Computed properties of Nb3MoSi4 (Pm)

This crystal was derived from Ti3MoSi4 (Pm; itself made from TiSi by substitution) by replacing Ti by Nb.

How was it computed?
PBE: plane-wave DFT (GPAW), gave the structure
MACE-MPA-0: machine-learned potential, relaxed for itself
r2SCAN: meta-GGA DFT (VASP), at the PBE geometry

Computing times, on virtual CPUs of a shared server
Method | k-points | One run
PBE (GPAW) | 7×10×6 | 3.4 min on 8 CPUs
r2SCAN (VASP) | 7×10×6 | not given
MACE-MPA-0 | n/a | under 1 s on 1 CPU
One run is the wall time to compute the 8-atom cell from scratch, at fixed geometry with those k-points, plus any analysis of its bands, orbitals and charges, which differs between methods.

The density of states is a broadened average over interpolated bands, and can be 20% or more from the value at the Fermi level itself.

Where are the atoms?
The crystal is monoclinic (Pm). Its primitive cell in POSCAR format:
Nb3MoSi4
1.0
0 4.9491 0.0058
-3.942 0 0
0 0.0753 6.2595
Si Nb Mo
4 3 1
Direct
0.8644 0.5 0.5402
0.1416 0 0.44
0.3456 0 0.9685
0.6452 0.5 0.0485
0.3664 0.5 0.6767
0.6356 0 0.3243
0.8617 0 0.821
0.1396 0.5 0.1807

What does the calculation predict?
Property | PBE | MACE-MPA-0 | r2SCAN
Formation energy (eV/atom) | −0.476 | −0.476 | n/a
Volume per atom (Å³) | 15.26 | 15.07 | n/a
Bulk modulus (GPa) | n/a | 193 | n/a
Density of states at E_F (states/eV per atom) | 0.60 | n/a | 0.53

It has no band gap in PBE, and the states at the Fermi level are mainly Nb d and Mo d.

What is known of its stability?
At 0 K, MACE-MPA-0 finds it unstable, with imaginary vibration in a supercell of 64 atoms (down to 69i cm⁻¹).